Relaxed structures: FeCo2PdN

In FeCo2PdN, every Fe atom was replaced by V or Cr. Each began in the structure of FeCo2PdN, and the atoms and the lattice relaxed within its symmetry.

FeCo2PdN (P4/mmm), spin-polarized, relaxed in PBEsol (VASP):
{"group": "P4/mmm", "cell": {"a": 3.734, "c": 3.815}, "sites": [["Co", "2e", 0, 0.5, 0.5], ["Fe", "1a", 0, 0, 0], ["N", "1b", 0, 0, 0.5], ["Pd", "1c", 0.5, 0.5, 0]]}

VCo2PdN (P4/mmm), spin-polarized, relaxed in PBEsol (VASP):
{"group": "P4/mmm", "cell": {"a": 3.741, "c": 3.852}, "sites": [["Co", "2e", 0, 0.5, 0.5], ["N", "1b", 0, 0, 0.5], ["Pd", "1c", 0.5, 0.5, 0], ["V", "1a", 0, 0, 0]]}
